Relaxed structures: CsAuI3

In CsAuI3, every I atom was replaced by Cl or Br. Each began in the structure of CsAuI3, and the atoms and the lattice relaxed within its symmetry.

CsAuI3 (I4/mmm), relaxed in PBEsol (VASP) (doubtful):
{"group": "I4/mmm", "cell": {"a": 8.146, "c": 11.924}, "sites": [["Au", "2a", 0, 0, 0], ["Au", "2b", 0, 0, 0.5], ["Cs", "4d", 0, 0.5, 0.25], ["I", "4e", 0, 0, 0.281], ["I", "8h", 0.2325, 0.2325, 0]]}

CsAuI3 (I4/mmm), relaxed in revPBE+D3(BJ) (CP2K):
{"group": "I4/mmm", "cell": {"a": 8.295, "c": 12.096}, "sites": [["Au", "2a", 0, 0, 0], ["Au", "2b", 0, 0, 0.5], ["Cs", "4d", 0, 0.5, 0.25], ["I", "4e", 0, 0, 0.2793], ["I", "8h", 0.2329, 0.2329, 0]]}

CsAuCl3 (I4/mmm), relaxed in revPBE+D3(BJ) (CP2K):
{"group": "I4/mmm", "cell": {"a": 7.492, "c": 11.072}, "sites": [["Au", "2a", 0, 0, 0], ["Au", "2b", 0, 0, 0.5], ["Cl", "4e", 0, 0, 0.2897], ["Cl", "8h", 0.2234, 0.2234, 0], ["Cs", "4d", 0, 0.5, 0.25]]}

CsAuBr3 (I4/mmm), relaxed in revPBE+D3(BJ) (CP2K):
{"group": "I4/mmm", "cell": {"a": 7.788, "c": 11.467}, "sites": [["Au", "2a", 0, 0, 0], ["Au", "2b", 0, 0, 0.5], ["Br", "4e", 0, 0, 0.2843], ["Br", "8h", 0.2291, 0.2291, 0], ["Cs", "4d", 0, 0.5, 0.25]]}

CsAuBr3 (I4/mmm), held on the lattice of CsAuI3, relaxed in PBEsol (VASP) (doubtful):
{"group": "I4/mmm", "cell": {"a": 8.146, "c": 11.927}, "sites": [["Au", "2a", 0, 0, 0], ["Au", "2b", 0, 0, 0.5], ["Br", "4e", 0, 0, 0.2981], ["Br", "8h", 0.2149, 0.2149, 0], ["Cs", "4d", 0, 0.5, 0.25]]}

CsAuBr3 (I4/mmm), held on the lattice of CsAuI3, relaxed in revPBE+D3(BJ) (CP2K):
{"group": "I4/mmm", "cell": {"a": 8.296, "c": 12.097}, "sites": [["Au", "2a", 0, 0, 0], ["Au", "2b", 0, 0, 0.5], ["Br", "4e", 0, 0, 0.2971], ["Br", "8h", 0.2145, 0.2145, 0], ["Cs", "4d", 0, 0.5, 0.25]]}
